Crystal record: Pd5Hg (Cmmm)

Pd5Hg was derived from Pd5Zn (Cmmm) by replacing Zn by Hg.

r2SCAN: meta-GGA DFT (our DFT code), gave the structure
HSE06: hybrid DFT (our DFT code), relaxed for itself
PBEsol: plane-wave DFT (our DFT code), relaxed for itself
PET-OMat-S: machine-learned potential, relaxed for itself

Computing times, on virtual CPUs of a shared AMD EPYC server
Method | k-points | One run
r2SCAN (our DFT code) | 11×11×10 | 87 s on 1 CPU
PBEsol (our DFT code) | 11×11×10 | 82 s on 1 CPU
r2SCAN+SOC (our DFT code) | 11×11×10 | 69 s on 4 CPUs
MS-PBEl (VASP) | 11×11×10 | not given
HSE06 (our DFT code) | 9×9×8 | 41 s on 8 CPUs
PET-OMat-S | n/a | under 1 s on 1 CPU
One run is the wall time to compute the 6-atom cell from scratch, at fixed geometry with those k-points, plus any analysis of its bands, orbitals and charges, which differs between methods.

HSE06 tends to make a metal's bands too wide and its moments too large, so a GGA is often nearer to measurement. The density of states is a broadened average over interpolated bands, and can be 20% or more from the value at the Fermi level itself.

Orthorhombic, Cmmm (No. 65), with a = 3.910 Å, b = 12.033 Å, c = 4.006 Å
Hg 2c (0, 1/2, 1/2)
Pd 2a (0, 0, 0), 4i (0, 0.3307, 0), 4j (0, 0.1692, 1/2)

Formation energy (eV/atom): r2SCAN gives −0.116, HSE06 gives −0.195, PBEsol gives −0.111, PET-OMat-S gives −0.084
Volume per atom (Å³): r2SCAN gives 15.71, HSE06 gives 15.73, PBEsol gives 15.29, PET-OMat-S gives 16.18
Bulk modulus (GPa): PBEsol gives 184, PET-OMat-S gives 146
Density of states at E_F (states/eV per atom): r2SCAN gives 1.14, HSE06 gives 0.66, PBEsol gives 1.22
Shear modulus (GPa): PBEsol gives 51, PET-OMat-S gives 35
Debye temperature from elasticity (K): PBEsol gives 265, PET-OMat-S gives 223
Highest phonon at Γ (cm⁻¹): r2SCAN gives 195, PBEsol gives 207, PET-OMat-S gives 187

It has no band gap in r2SCAN, and the states at the Fermi level are mainly Pd d. It has none in HSE06 either.

At 0 K, r2SCAN finds no imaginary vibration at the zone centre.